Trigonal Ti4Nb2CN5 from first principles

Ti4Nb2CN5 was derived from Hf4Nb2CN5 (P-3m1; itself made from HfN by substitution) by replacing Hf by Ti.

The geometry is from r2SCAN (VASP, 520 eV cutoff) under symmetry constraints. Values from PBEsol (VASP) and the machine-learned potential MACE-MPA-0 follow a separate relaxation.

Computing times, on virtual CPUs of a shared server
Method | k-points | One run
r2SCAN (VASP) | 11×11×2 | not given
r2SCAN (GPAW) | 11×11×2 | 3.8 min on 8 CPUs
PBEsol (VASP) | 11×11×2 | not given
MS2 (VASP) | 11×11×2 | not given
MACE-MPA-0 | n/a | under 1 s on 1 CPU
One run is the wall time to compute the 12-atom cell from scratch, at fixed geometry with those k-points, plus any analysis of its bands, orbitals and charges, which differs between methods.

The formation energy's elemental references include diamond-cubic C. The density of states is a broadened average over interpolated bands, and can be 20% or more from the value at the Fermi level itself.

Method | Formation energy (eV/atom) | Volume per atom (Å³) | Bulk modulus (GPa) | Density of states within 0.4 eV of E_F (states/eV per atom)
r2SCAN | −1.532 | 10.05 | n/a | 0.34
PBEsol | −1.518 | 9.82 | n/a | 0.35
MACE-MPA-0 | −1.393 | 10.04 | 285 | n/a

It has no band gap in r2SCAN, and the states at the Fermi level are mainly Ti d and Nb d.

At 0 K, MACE-MPA-0 finds no imaginary vibration in a supercell of 48 atoms.

The crystal is trigonal (P-3m1). Its primitive cell in POSCAR format:
Ti4Nb2CN5
1.0
2.9717 0 0
-1.4858 2.5735 0
0 0 15.7632
C N Nb Ti
1 5 2 4
Direct
0 0 0
0 0 0.8336
0 0 0.1664
0 0 0.3368
0 0 0.5
0 0 0.6632
0.3333 0.6667 0.2502
0.6667 0.3333 0.7498
0.6667 0.3333 0.0785
0.3333 0.6667 0.9215
0.6667 0.3333 0.421
0.3333 0.6667 0.579